Zr5Ir (Cmmm)

This crystal was derived from Nb5Ir (Cmmm) by replacing Nb by Zr.

How was it computed?
r2SCAN: meta-GGA DFT, gave the structure
HSE06: hybrid DFT, relaxed for itself
PBEsol: plane-wave DFT, relaxed for itself

Computing times, on virtual CPUs of a shared AMD EPYC server
Method | k-points | One run
r2SCAN | 10×10×9 | 2.1 min on 1 CPU
PBEsol | 10×10×9 | 74 s on 1 CPU
r2SCAN+SOC | 10×10×9 | 2.1 min on 2 CPUs
HSE06 | 8×8×7 | 43 s on 8 CPUs
One run is the wall time to compute the 6-atom cell from scratch, at fixed geometry with those k-points, plus any analysis of its bands, orbitals and charges, which differs between methods.

HSE06 tends to make a metal's bands too wide and its moments too large, so a GGA is often nearer to measurement. The density of states is a broadened average over interpolated bands, and can be 20% or more from the value at the Fermi level itself.

Where are the atoms?
data_Zr5Ir
_symmetry_space_group_name_H-M 'Cmmm'
_symmetry_Int_Tables_number 65
_cell_length_a 4.9
_cell_length_b 10.316
_cell_length_c 4.889
_cell_angle_alpha 90
_cell_angle_beta 90
_cell_angle_gamma 90
loop_
_atom_site_label
_atom_site_fract_x
_atom_site_fract_y
_atom_site_fract_z
Zr1 0 0 0
Zr2 0 0.3419 0
Zr3 0 0.1527 0.5
Ir1 0 0.5 0.5

What is known of its stability?
At 0 K, r2SCAN finds no imaginary vibration at the zone centre, though HSE06 finds it unstable, with imaginary vibration at the zone centre (down to 101i cm⁻¹).

What does the calculation predict?
Formation energy (eV/atom): r2SCAN gives −0.253, HSE06 gives −0.235, PBEsol gives −0.261
Volume per atom (Å³): r2SCAN gives 20.59, HSE06 gives 20.56, PBEsol gives 19.80
Bulk modulus (GPa): PBEsol gives 123
Density of states at E_F (states/eV per atom): r2SCAN gives 1.36, HSE06 gives 0.96, PBEsol gives 1.44
Shear modulus (GPa): PBEsol gives 35
Debye temperature from elasticity (K): PBEsol gives 243

It has no band gap in r2SCAN, and the states at the Fermi level are mainly Zr d. It has none in HSE06 either.